W2CoCu (P4/mmm)

This crystal was built from Ti2CoCu (P4/mmm; itself made from TiCu by substitution) by replacing Ti by W.

How was it computed?
The geometry is from PBEsol (Quantum ESPRESSO, 50 Ry cutoff) under symmetry constraints. Values from the machine-learned potential SevenNet-0 and r2SCAN (our DFT code) follow a separate relaxation.

Computing times, on virtual CPUs of a shared Intel Xeon (Granite Rapids) server
Method | k-points | One run
PBEsol (Quantum ESPRESSO) | 8×8×12 | 1.7 min on 4 CPUs
r2SCAN (our DFT code) | 8×8×12 | not given
SevenNet-0 | n/a | under 1 s on 1 CPU
One run is the wall time to compute the 4-atom cell from scratch, at fixed geometry with those k-points, plus any analysis of its bands, orbitals and charges, which differs between methods.

A machine-learned potential finds that this structure, once disturbed, distorts and gains at least 189 meV per atom. The density of states is a broadened average over interpolated bands, and can be 20% or more from the value at the Fermi level itself. The properties listed below are for a state with no moment on Co. The Fermi velocity is from interpolated bands, which at times puts it 10 to 20% too low.

Where are the atoms?
The crystal is tetragonal (P4/mmm). Its primitive cell in extended XYZ format, in Å:
4
Lattice="4.4865 0 0 0 0 -4.4865 0 2.6204 0" pbc="T T T"
W 0 0 -2.243
W 2.243 0 0
Co 2.243 1.31 -2.243
Cu 0 1.31 0

What is known of its stability?
At 0 K, SevenNet-0 finds it unstable against strain. In PBEsol it is unstable against its elements.

What does the calculation predict?
Method | Formation energy (eV/atom) | Volume per atom (Å³) | Density of states at E_F (states/eV per atom) | Mean Fermi velocity (10⁵ m/s)
PBEsol | 0.399 | 13.19 | 0.95 | 3.9
SevenNet-0 | 0.228 | 13.88 | n/a | n/a
r2SCAN | 0.516 | 13.35 | 0.90 | 4.0

It has no band gap in PBEsol, and the states at the Fermi level are mainly W d and Co d. The force field EAM has no result, as it relaxes the crystal to another structure.